Relaxed structures: MnS

One point defect at a time was put into MnS: Mn-on-S antisite; Mn vacancy; C interstitial. The perfect cell has 28 atoms. Its lattice was held, and the atoms relaxed.

A neutral Mn vacancy in MnS (R-3m), 28-atom cell, spin-polarized, relaxed in PBE (VASP):
{"group": "R-3", "cell": {"a": 9.632, "c": 17.662}, "sites": [["Mn", "3b", 0, 0, 0.5], ["Mn", "18f", 0.0432, 0.2352, 0.1627], ["Mn", "18f", 0.0579, 0.2489, 0.6698], ["S", "6c", 0, 0, 0.2485], ["S", "18f", 0.0431, 0.2482, 0.912], ["S", "18f", 0.0433, 0.2354, 0.4152]]}

A neutral C interstitial in MnS (R-3m), 28-atom cell, spin-polarized, relaxed in PBE (VASP):
29
Lattice="7.2342 -3.6407 -0.0334 5.4138 5.461 2.541 1.7732 -1.8203 7.6897" pbc="T T T"
Mn 0.188 -0.07 0.048
C 4.671 -1.852 0.6
S 7.139 -3.585 2.475
Mn 9.015 -1.638 2.545
S 10.815 0.157 2.529
Mn 5.179 1.788 2.515
S 7.138 3.538 2.544
Mn 5.267 -1.814 2.619
S 3.425 0.04 2.648
S 7.142 0.013 2.6
Mn 9.001 2.044 2.765
Mn 7.042 -3.556 4.872
S 9.055 -1.787 5.028
Mn 10.798 0.002 5.112
S 5.356 1.822 5.114
S 5.326 -1.836 5.207
Mn 7.159 -0.075 5.158
Mn 3.563 0.013 5.222
S 8.901 1.726 5.19
Mn 7.067 3.634 5.206
S 7.748 -3.584 7.178
S 7.235 3.575 7.642
S 7.177 -0.139 7.709
S 3.723 -0.044 7.743
S 10.87 0.036 7.734
Mn 5.454 1.788 7.722
Mn 8.944 1.786 7.679
Mn 9.221 -1.702 7.843
Mn 5.34 -2.105 7.913
